Computed properties of Li3GaIn2O6 (C2/m)

Li3GaIn2O6 was built from Li3GaAl2O6 (C2/m; itself made from LiAlO2 by substitution) by replacing Al by In.

PBEsol: plane-wave DFT (VASP), gave the structure
HSE06@PBE: hybrid DFT (GPAW), at the PBEsol geometry
MACE-MPA-0: machine-learned potential, relaxed for itself

Computing times, on virtual CPUs of a shared server
Method | k-points | One run
PBEsol (VASP) | 9×9×9 | not given
r2SCAN (GPAW) | 9×9×9 | 52 min on 8 CPUs
HSE06@PBE (GPAW) | 5×5×5 | 44 min on 8 CPUs
MACE-MPA-0 | n/a | under 1 s on 1 CPU
One run is the wall time to compute the 12-atom cell from scratch, at fixed geometry with those k-points, plus any analysis of its bands, orbitals and charges, which differs between methods.

data_Li3GaIn2O6
_symmetry_space_group_name_H-M 'C2/m'
_symmetry_Int_Tables_number 12
_cell_length_a 9.993
_cell_length_b 3.072
_cell_length_c 8.847
_cell_angle_alpha 90
_cell_angle_beta 114.92
_cell_angle_gamma 90
loop_
_atom_site_label
_atom_site_fract_x
_atom_site_fract_y
_atom_site_fract_z
Li1 0.1665 0 0.3519
Li2 0 0.5 0
O1 0.1516 0 0.5748
O2 0.502 0 0.2745
O3 0.1642 0 0.0754
In1 0.1663 0 0.8268
Ga1 0 0.5 0.5

Li has 6 O at 2.04 to 2.44 Å; In has 6 O at 2.17 to 2.21 Å; Ga has 6 O at 2.00 to 2.06 Å.

Property | Method and value
Band gap (eV) | PBEsol gives 2.65, HSE06@PBE gives 4.22
Formation energy (eV/atom) | PBEsol gives −1.877, MACE-MPA-0 gives −1.911
Volume per atom (Å³) | PBEsol gives 10.26, MACE-MPA-0 gives 10.65
Bulk modulus (GPa) | MACE-MPA-0 gives 94
Harmonic-mean electron mass (m_e) | PBEsol gives 0.346

In PBEsol the gap is indirect; the valence edge is mainly O p; the conduction edge is mainly O s, In s and O p.

At 0 K, MACE-MPA-0 finds it unstable, with imaginary vibration in a supercell of 48 atoms (down to 30i cm⁻¹).